Monoclinic ZrMoO5 from first principles

The starting structure is a calculated one from the Alexandria database (agm005736392).

Method
We optimised the atoms and lattice with plane-wave r2SCAN in our DFT code, keeping the symmetry. For comparison we relaxed it with PBEsol (our DFT code) and the machine-learned potential PET-OMat-S.

Computing times, on virtual CPUs of a shared AMD EPYC server
Method | k-points | One run
r2SCAN (our DFT code) | 5×5×4 | 66 s on 1 CPU
r2SCAN (VASP) | 5×5×4 | not given
PBEsol (our DFT code) | 5×5×4 | 41 s on 1 CPU
TASK (VASP) | 5×5×4 | not given
r2SCAN+rVV10 (our DFT code) | 5×5×4 | 38 s on 1 CPU
HSE06 (our DFT code) | 5×5×4 | 43 s on 4 CPUs
SCAN0 (VASP) | 3×3×2 | not given
PET-OMat-S | n/a | under 1 s on 1 CPU
One run is the wall time to compute the 14-atom cell from scratch, at fixed geometry with those k-points, plus any analysis of its bands, orbitals and charges, which differs between methods.

Properties
Property | r2SCAN | PBEsol | PET-OMat-S
Formation energy (eV/atom) | −2.709 | −2.548 | n/a
Bulk modulus (GPa) | n/a | 36 | 53
Shear modulus (GPa) | n/a | 21 | 18

Stability
At 0 K, PBEsol finds it unstable, with imaginary vibration at the zone centre (down to 60i cm⁻¹).

Structure
Monoclinic, C2/c (No. 15), with a = 8.260 Å, b = 8.181 Å, c = 7.812 Å, β = 119.0°
O 4e (0, 0.048, 3/4), 8f (0.013, 0.257, 0.438), 8f (0.298, 0.006, 0.156)
Zr 4a (0, 0, 0)
Mo 4e (0, 0.385, 1/4)

Zr has 6 O at 1.99 to 2.17 Å; Mo has 4 O at 1.76 to 1.77 Å.